Ti3TaNb2W3Al3 (Imm2)

This crystal was modelled from TiNbWAl (F-43m) by replacing 33.3% of the Nb by Ta in an ordered pattern.

Our DFT code relaxed the cell in r2SCAN, with our DFT code's soft PAW datasets, plane waves to 500 eV, Gaussian smearing of 0.1 eV. A copy was also relaxed with PBEsol (our DFT code), the hybrid HSEsol+SOC (our DFT code) and the machine-learned potential SevenNet-0.

Computing times, on virtual CPUs of a shared AMD EPYC server
Method | k-points | One run
r2SCAN (our DFT code) | 7×7×7 | 2.5 min on 1 CPU
r2SCAN (VASP) | 7×7×7 | not given
PBEsol (our DFT code) | 7×7×7 | 2.4 min on 1 CPU
mBEEF (VASP) | 7×7×7 | not given
LAK (VASP) | 7×7×7 | not given
HSEsol+SOC (our DFT code) | 7×7×7 | 7.6 min on 16 CPUs
HSE06 (our DFT code) | 7×7×7 | 72 s on 12 CPUs
SevenNet-0 | n/a | under 1 s on 1 CPU
One run is the wall time to compute the 12-atom cell from scratch, at fixed geometry with those k-points, plus any analysis of its bands, orbitals and charges, which differs between methods.

HSEsol is HSE06's screened hybrid on PBEsol in place of PBE.

The crystal is orthorhombic (Imm2). Its primitive cell in POSCAR format:
Ti3TaNb2W3Al3
1.0
0 -3.1998 3.1998
-6.4045 0 0
-3.2023 -3.1995 -6.3993
Al Ti Ta Nb W
3 3 1 2 3
Direct
0.8332 0.9168 0.6665
0.1667 0.5832 0.3333
0.5001 0.2499 0.0002
0.0006 0.9993 0.0011
0.3328 0.6671 0.6655
0.6667 0.3338 0.3333
0.6667 0.8332 0.3333
0.9998 0.5002 0.9997
0.3335 0.1665 0.667
0.5001 0.7498 0.0002
0.8332 0.4167 0.6665
0.1667 0.0834 0.3333

Property | r2SCAN | PBEsol | HSEsol+SOC | SevenNet-0
Formation energy (eV/atom) | −0.221 | −0.176 | n/a | −0.249
Volume per atom (Å³) | 16.39 | 16.08 | 15.99 | 16.51
Bulk modulus (GPa) | n/a | 186 | n/a | 155
Shear modulus (GPa) | n/a | 59 | n/a | 16
Debye temperature from elasticity (K) | n/a | 325 | n/a | 170

It has no band gap in r2SCAN. The hybrid HSE06 in our DFT code disagrees on the shear modulus, giving 77 GPa.

At 0 K, r2SCAN finds no imaginary vibration at the zone centre.